Relaxed structures: Ba3N

One point defect at a time was put into Ba3N: N vacancy; Ba vacancy; B interstitial. The perfect cell has 24 atoms. Its lattice was held, and the atoms relaxed.

Ba3N (P-31m), relaxed in r2SCAN (VASP):
{"group": "P-31m", "cell": {"a": 7.76, "c": 7.029}, "sites": [["Ba", "6k", 0, 0.2676, 0.2499], ["N", "1a", 0, 0, 0], ["N", "1b", 0, 0, 0.5]]}

Ba3N (started in P-31m), relaxed in PBEsol (VASP):
{"group": "P6_3/mcm", "cell": {"a": 7.535, "c": 6.895}, "sites": [["Ba", "6g", 0, 0.2716, 0.25], ["N", "2b", 0, 0, 0]]}

Ba3N (P-31m), relaxed in LDA (SIESTA):
{"group": "P-31m", "cell": {"a": 7.197, "c": 6.771}, "sites": [["Ba", "6k", 0, 0.2823, 0.2499], ["N", "1a", 0, 0, 0], ["N", "1b", 0, 0, 0.5]]}

A neutral N vacancy in Ba3N (P-31m), 24-atom cell, relaxed in r2SCAN (VASP):
{"group": "R-3m", "cell": {"a": 13.441, "c": 21.087}, "sites": [["Ba", "18h", 0.0894, 0.1788, 0.4178], ["Ba", "18h", 0.0901, 0.1803, 0.7468], ["Ba", "18h", 0.0952, 0.1904, 0.0932], ["N", "3b", 0, 0, 0.5], ["N", "6c", 0, 0, 0.1657], ["N", "6c", 0, 0, 0.3335]]}

A neutral N vacancy in Ba3N (P-31m), 24-atom cell, relaxed in PBEsol (VASP):
{"group": "R-3m", "cell": {"a": 13.052, "c": 20.685}, "sites": [["Ba", "18h", 0.0908, 0.1816, 0.4178], ["Ba", "18h", 0.0912, 0.1825, 0.7479], ["Ba", "18h", 0.0964, 0.1928, 0.0913], ["N", "3b", 0, 0, 0.5], ["N", "6c", 0, 0, 0.1651], ["N", "6c", 0, 0, 0.3331]]}

A neutral N vacancy in Ba3N (P-31m), 24-atom cell, relaxed in LDA (SIESTA):
{"group": "R-3m", "cell": {"a": 12.466, "c": 20.313}, "sites": [["Ba", "18h", 0.0943, 0.1885, 0.4176], ["Ba", "18h", 0.0948, 0.1896, 0.7488], ["Ba", "18h", 0.0986, 0.1973, 0.0883], ["N", "3b", 0, 0, 0.5], ["N", "6c", 0, 0, 0.1638], ["N", "6c", 0, 0, 0.3328]]}

A neutral Ba vacancy in Ba3N (P-31m), 24-atom cell, relaxed in r2SCAN (VASP):
23
Lattice="-3.8801 -6.7206 7.0289 7.7603 0 7.0289 -3.8801 6.7206 7.0289" pbc="T T T"
N 0.01 -0.017 3.577
Ba 1.056 -1.829 5.26
Ba -2.063 -0.037 5.284
Ba 1.064 1.768 5.284
N -0.016 0.027 7.039
Ba -1.04 -1.798 8.771
Ba 2.077 0.002 8.771
Ba -1.04 1.801 8.813
N 0.012 -0.021 10.533
Ba 1.069 -1.852 12.299
Ba -2.029 -0.08 12.292
Ba -6.614 1.522 12.303
Ba 1.084 1.717 12.292
Ba 1.989 6.489 12.303
N 0.041 -0.071 13.993
N 3.72 -6.443 14.235
Ba -1.104 1.913 15.739
Ba -5.764 0 15.752
Ba 2.882 4.992 15.752
Ba 2.774 -4.805 15.877
Ba -1.004 -1.728 15.885
Ba 1.998 0.005 15.885
N -0.16 0.278 17.4

A neutral Ba vacancy in Ba3N (P-31m), 24-atom cell, relaxed in PBEsol (VASP):
23
Lattice="-3.7677 -6.5259 6.895 7.5354 0 6.895 -3.7677 6.5259 6.895" pbc="T T T"
N 0.006 -0.01 3.502
Ba 1.042 -1.805 5.158
Ba -2.035 -0.039 5.187
Ba 1.051 1.743 5.187
N -0.009 0.015 6.905
Ba -1.017 -1.79 8.606
Ba 2.058 -0.014 8.606
Ba -1.018 1.764 8.649
N 0.016 -0.028 10.335
Ba 1.056 -1.829 12.068
Ba -2.004 -0.084 12.054
Ba -6.426 1.546 12.067
Ba 1.075 1.694 12.054
Ba 1.874 6.338 12.067
N 0.033 -0.058 13.732
N 3.613 -6.257 13.956
Ba -5.565 -0.009 15.444
Ba -1.082 1.875 15.408
Ba 2.79 4.814 15.444
Ba 2.681 -4.644 15.601
Ba -0.986 -1.71 15.59
Ba 1.974 -0.001 15.59
N -0.156 0.269 17.073

A neutral Ba vacancy in Ba3N (P-31m), 24-atom cell, relaxed in LDA (SIESTA):
23
Lattice="-3.5987 -6.2331 6.7709 7.1973 0 6.7709 -3.5987 6.2331 6.7709" pbc="T T T"
N -0.003 0.005 3.412
Ba 1.03 -1.784 5.055
Ba -2.021 -0.06 5.095
Ba 1.062 1.72 5.095
N -0.014 0.024 6.776
Ba -0.999 -1.791 8.46
Ba 2.05 -0.031 8.46
Ba -1.004 1.74 8.513
N 0.021 -0.037 10.166
Ba -1.997 -0.108 11.842
Ba -6.136 1.623 11.843
Ba 1.092 1.675 11.842
Ba 1.662 6.125 11.843
Ba 1.056 -1.828 11.864
N 0.028 -0.049 13.504
N 3.462 -5.996 13.656
Ba -5.23 -0.021 15.145
Ba -1.059 1.834 15.099
Ba 2.633 4.519 15.145
Ba 2.535 -4.39 15.334
Ba -0.981 -1.709 15.324
Ba 1.971 -0.005 15.324
N -0.14 0.242 16.804

A neutral B interstitial in Ba3N (P-31m), 24-atom cell, relaxed in r2SCAN (VASP):
25
Lattice="-3.8801 -6.7206 7.0289 7.7603 0 7.0289 -3.8801 6.7206 7.0289" pbc="T T T"
Ba -1 -1.731 1.847
N 0.029 0.05 3.56
Ba 1.03 -1.792 5.29
Ba -2.067 -0.004 5.29
Ba 1.048 1.815 5.31
Ba -2.752 -4.766 5.522
Ba 5.486 0.007 5.562
Ba -2.737 4.755 5.562
N 0.003 0.005 7.031
N -3.845 -6.66 7.13
Ba 2.085 0.002 8.744
Ba -1.041 1.807 8.744
Ba -1.03 -1.784 8.775
Ba -1.759 -6.652 8.89
Ba -4.881 -4.849 8.89
N 0.024 0.042 10.505
Ba 1.076 1.864 12.14
Ba 1.086 -1.76 12.201
Ba -2.067 0.06 12.201
N 0.027 0.047 13.998
Ba -1.13 -1.957 15.484
Ba 2.307 0.136 15.491
Ba -1.036 2.065 15.491
B 0.06 0.105 17.453
N -0.558 -0.966 17.871

A neutral B interstitial in Ba3N (P-31m), 24-atom cell, relaxed in PBEsol (VASP):
25
Lattice="-3.7677 -6.5259 6.895 7.5354 0 6.895 -3.7677 6.5259 6.895" pbc="T T T"
N 0.03 0.052 3.488
Ba 1.018 -1.765 5.184
Ba -2.038 -0.001 5.184
Ba 1.036 1.795 5.205
Ba -2.67 -4.625 5.354
Ba 5.282 0.023 5.448
Ba -2.621 4.585 5.448
N 0.005 0.009 6.89
N -3.727 -6.455 7.003
Ba -1.009 -1.747 8.608
Ba 2.063 0.015 8.574
Ba -1.019 1.794 8.574
Ba -1.675 -6.44 8.705
Ba -4.74 -4.67 8.705
N 0.037 0.064 10.292
Ba 1.072 1.857 11.933
Ba 1.082 -1.706 11.976
Ba -2.019 0.084 11.976
N 0.035 0.06 13.691
Ba -1.112 -1.926 15.191
Ba 2.255 0.13 15.246
Ba -1.014 2.018 15.246
Ba 2.786 4.826 15.584
B 0.015 0.026 17.125
N -0.606 -1.05 17.588
